Relaxed structures: Sb2Se2Te

In Sb2Se2Te, every Sb atom was replaced by Sc or Ga. Each began in the structure of Sb2Se2Te, and the atoms and the lattice relaxed within its symmetry.

Sb2Se2Te (R3m), relaxed in optB88-vdW (CP2K):
{"group": "R3m", "cell": {"a": 4.227, "c": 29.461}, "sites": [["Sb", "3a", 0, 0, 0.0031], ["Sb", "3a", 0, 0, 0.2097], ["Se", "3a", 0, 0, 0.6047], ["Se", "3a", 0, 0, 0.8238], ["Te", "3a", 0, 0, 0.397]]}

Ga2Se2Te (R3m), unstable to distortion according to a learned potential, relaxed in optB88-vdW (CP2K):
{"group": "R3m", "cell": {"a": 3.853, "c": 28.95}, "sites": [["Ga", "3a", 0, 0, 0.2103], ["Ga", "3a", 0, 0, 0.9982], ["Se", "3a", 0, 0, 0.6074], ["Se", "3a", 0, 0, 0.8337], ["Te", "3a", 0, 0, 0.3886]]}
